Relaxed structures: WN

Shear strain was applied to WN between [1-100] and [11-20]. The strain is the decrease of the right angle between them, in hundredths of a radian. Only the atoms relaxed in the strained cells.

WN (P-6m2), relaxed in optB86b-vdW (VASP):
{"group": "P-6m2", "cell": {"a": 2.856, "c": 2.898}, "sites": [["N", "1b", 0, 0, 0.5], ["W", "1e", "2/3", "1/3", 0]]}

WN (P-6m2), relaxed in rMS-RPBEl (VASP):
{"group": "P-6m2", "cell": {"a": 2.852, "c": 2.906}, "sites": [["N", "1b", 0, 0, 0.5], ["W", "1e", "2/3", "1/3", 0]]}

WN (P-6m2), relaxed in r2SCAN+rVV10 (VASP):
{"group": "P-6m2", "cell": {"a": 2.852, "c": 2.897}, "sites": [["N", "1b", 0, 0, 0.5], ["W", "1e", "2/3", "1/3", 0]]}

WN (P-6m2), +1.8% shear strain between [1-100] and [11-20], relaxed in r2SCAN (our DFT code):
{"group": "Pm", "cell": {"a": 2.828, "b": 2.894, "c": 2.85, "beta": 119.22}, "sites": [["N", "1b", 0.3334, 0.5, 0.6659], ["W", "1a", 0, 0, 0.0008]]}

WN (P-6m2), +1.8% shear strain between [1-100] and [11-20], relaxed in PBEsol (our DFT code):
{"group": "Pm", "cell": {"a": 2.82, "b": 2.876, "c": 2.842, "beta": 119.22}, "sites": [["N", "1b", 0.3334, 0.5, 0.6659], ["W", "1a", 0, 0, 0.0008]]}

WN (P-6m2), +1.8% shear strain between [1-100] and [11-20], relaxed in rMS-RPBEl (VASP):
{"group": "Pm", "cell": {"a": 2.83, "b": 2.906, "c": 2.852, "beta": 119.22}, "sites": [["N", "1b", 0.3334, 0.5, 0.6658], ["W", "1a", 0, 0, 0.0009]]}

WN (P-6m2), +1.8% shear strain between [1-100] and [11-20], relaxed in r2SCAN+rVV10 (VASP):
{"group": "Pm", "cell": {"a": 2.83, "b": 2.897, "c": 2.852, "beta": 119.22}, "sites": [["N", "1b", 0.3334, 0.5, 0.6659], ["W", "1a", 0, 0, 0.0008]]}

WN (P-6m2), +1.8% shear strain between [1-100] and [11-20], relaxed in HSE06 (our DFT code):
{"group": "Pm", "cell": {"a": 2.817, "b": 2.876, "c": 2.839, "beta": 119.22}, "sites": [["N", "1b", 0.3334, 0.5, 0.6662], ["W", "1a", 0.9999, 0, 0.0004]]}

WN (P-6m2), +3.6% shear strain between [1-100] and [11-20], relaxed in r2SCAN (our DFT code):
{"group": "Pm", "cell": {"a": 2.806, "b": 2.894, "c": 2.851, "beta": 118.44}, "sites": [["N", "1b", 0.3335, 0.5, 0.6652], ["W", "1a", 0.9998, 0, 0.0015]]}

WN (P-6m2), +3.6% shear strain between [1-100] and [11-20], relaxed in PBEsol (our DFT code):
{"group": "Pm", "cell": {"a": 2.798, "b": 2.876, "c": 2.842, "beta": 118.44}, "sites": [["N", "1b", 0.3335, 0.5, 0.6651], ["W", "1a", 0.9998, 0, 0.0016]]}

WN (P-6m2), +3.6% shear strain between [1-100] and [11-20], relaxed in rMS-RPBEl (VASP):
{"group": "Pm", "cell": {"a": 2.807, "b": 2.906, "c": 2.852, "beta": 118.44}, "sites": [["N", "1b", 0.3335, 0.5, 0.6648], ["W", "1a", 0.9998, 0, 0.0018]]}

WN (P-6m2), +3.6% shear strain between [1-100] and [11-20], relaxed in r2SCAN+rVV10 (VASP):
{"group": "Pm", "cell": {"a": 2.808, "b": 2.897, "c": 2.853, "beta": 118.44}, "sites": [["N", "1b", 0.3335, 0.5, 0.665], ["W", "1a", 0.9998, 0, 0.0016]]}

WN (P-6m2), +3.6% shear strain between [1-100] and [11-20], relaxed in HSE06 (our DFT code):
{"group": "Pm", "cell": {"a": 2.795, "b": 2.876, "c": 2.839, "beta": 118.44}, "sites": [["N", "1b", 0.3336, 0.5, 0.6656], ["W", "1a", 0.9998, 0, 0.0011]]}

WN (P-6m2), +5.4% shear strain between [1-100] and [11-20], relaxed in r2SCAN (our DFT code):
{"group": "Pm", "cell": {"a": 2.784, "b": 2.894, "c": 2.851, "beta": 117.66}, "sites": [["N", "1b", 0.3337, 0.5, 0.6642], ["W", "1a", 0.9997, 0, 0.0024]]}

WN (P-6m2), +5.4% shear strain between [1-100] and [11-20], relaxed in PBEsol (our DFT code):
{"group": "Pm", "cell": {"a": 2.776, "b": 2.876, "c": 2.843, "beta": 117.66}, "sites": [["N", "1b", 0.3337, 0.5, 0.6641], ["W", "1a", 0.9996, 0, 0.0026]]}

WN (P-6m2), +5.4% shear strain between [1-100] and [11-20], relaxed in optB86b-vdW (VASP):
{"group": "Pm", "cell": {"a": 2.789, "b": 2.898, "c": 2.857, "beta": 117.66}, "sites": [["N", "1b", 0.3337, 0.5, 0.664], ["W", "1a", 0.9997, 0, 0.0027]]}

WN (P-6m2), +5.4% shear strain between [1-100] and [11-20], relaxed in rMS-RPBEl (VASP):
{"group": "Pm", "cell": {"a": 2.785, "b": 2.906, "c": 2.853, "beta": 117.66}, "sites": [["N", "1b", 0.3336, 0.5, 0.6638], ["W", "1a", 0.9997, 0, 0.0029]]}

WN (P-6m2), +5.4% shear strain between [1-100] and [11-20], relaxed in r2SCAN+rVV10 (VASP):
{"group": "Pm", "cell": {"a": 2.786, "b": 2.897, "c": 2.853, "beta": 117.66}, "sites": [["N", "1b", 0.3336, 0.5, 0.664], ["W", "1a", 0.9997, 0, 0.0026]]}

WN (P-6m2), +5.4% shear strain between [1-100] and [11-20], relaxed in HSE06 (our DFT code):
{"group": "Pm", "cell": {"a": 2.773, "b": 2.876, "c": 2.84, "beta": 117.66}, "sites": [["N", "1b", 0.3338, 0.5, 0.6648], ["W", "1a", 0.9995, 0, 0.0019]]}
